Relaxed structures: CoCu2

The outermost plane of Cu on both faces of a (0001) film of CoCu2 was replaced by Mg, Ag or Au. The film has 6 atoms in its cell. They relaxed, at the in-plane lattice that an earlier step gave it.

A (0001) film of CoCu2, about 13 Å thick ({111} on the underlying cubic axes), spin-polarized, relaxed in PBE (Quantum ESPRESSO):
6
Lattice="2.5201 0 0 -1.26 2.1824 0 0 0 23.5416" pbc="T T F"
Cu 0 1.455 6.526
Co 0 0 8.611
Cu 1.26 0.727 10.709
Cu 0 1.455 12.833
Co 0 0 14.93
Cu 1.26 0.727 17.015

A (0001) film of CoCu2, about 13 Å thick ({111} on the underlying cubic axes), with Mg for the outermost Cu, spin-polarized, relaxed in PBE (Quantum ESPRESSO):
6
Lattice="2.5201 0 0 -1.26 2.1824 0 0 0 23.496" pbc="T T F"
Mg 0 1.455 6.275
Co 0 0 8.578
Cu 1.26 0.727 10.684
Cu 0 1.455 12.812
Co 0 0 14.918
Mg 1.26 0.727 17.221

A (0001) film of CoCu2, about 13 Å thick ({111} on the underlying cubic axes), with Ag for the outermost Cu, spin-polarized, relaxed in PBE (Quantum ESPRESSO):
6
Lattice="2.5201 0 0 -1.26 2.1824 0 0 0 23.496" pbc="T T F"
Ag 0 1.455 6.17
Co 0 0 8.595
Cu 1.26 0.727 10.685
Cu 0 1.455 12.811
Co 0 0 14.901
Ag 1.26 0.727 17.326

A (0001) film of CoCu2, about 13 Å thick ({111} on the underlying cubic axes), with Au for the outermost Cu, spin-polarized, relaxed in PBE (Quantum ESPRESSO):
6
Lattice="2.5201 0 0 -1.26 2.1824 0 0 0 23.496" pbc="T T F"
Au 0 1.455 6.115
Co 0 0 8.597
Cu 1.26 0.727 10.683
Cu 0 1.455 12.813
Co 0 0 14.899
Au 1.26 0.727 17.381
